Computed properties of La4Ir4Zn3Pd (P2/m)

La4Ir4Zn3Pd was built from LaIrCu (Imma) by replacing Cu by Pd, then replacing 75% of the Pd by Zn in an ordered pattern.

Method
r2SCAN: meta-GGA DFT, gave the structure
PBEsol: plane-wave DFT, relaxed for itself
PET-OMAD-S: machine-learned potential, relaxed for itself

Computing times, on virtual CPUs of a shared AMD EPYC server
Method | k-points | One run
r2SCAN | 6×6×5 | 2.5 min on 1 CPU
PBEsol | 6×6×5 | 94 s on 1 CPU
PET-OMAD-S | n/a | under 1 s on 1 CPU
One run is the wall time to compute the 12-atom cell from scratch, at fixed geometry with those k-points, plus any analysis of its bands, orbitals and charges, which differs between methods.

The density of states is a broadened average over interpolated bands, and can be 20% or more from the value at the Fermi level itself.

Structure
{"space_group": "P2/m (No. 10)", "abc_angstrom": [5.155, 5.759, 7.771], "angles": [90, 92.73, 90], "sites": [["Zn", "1b", 0, 0.5, 0], ["Zn", "1g", 0.5, 0, 0.5], ["Zn", "1c", 0, 0, 0.5], ["Pd", "1e", 0.5, 0.5, 0], ["La", "2m", 0.7518, 0, 0.1183], ["La", "2n", 0.2576, 0.5, 0.6261], ["Ir", "4o", 0.2381, 0.2507, 0.2538]]}

Properties
Property | r2SCAN | PBEsol | PET-OMAD-S
Formation energy (eV/atom) | −0.647 | −0.587 | −0.686
Volume per atom (Å³) | 19.20 | 18.61 | 18.72
Bulk modulus (GPa) | 125 | 133 | 127
Density of states within 0.4 eV of E_F (states/eV per atom) | 0.56 | 0.58 | n/a
Shear modulus (GPa) | 35 | 40 | 37
Debye temperature from elasticity (K) | 217 | 231 | 221

It has no band gap in r2SCAN, and the states at the Fermi level are mainly La d and Ir d.

Stability
At 0 K, PBEsol finds no imaginary vibration at the zone centre. Its r2SCAN energy of mixing from LaIrPd and LaIrZn in the Imma structure is −33 meV/atom.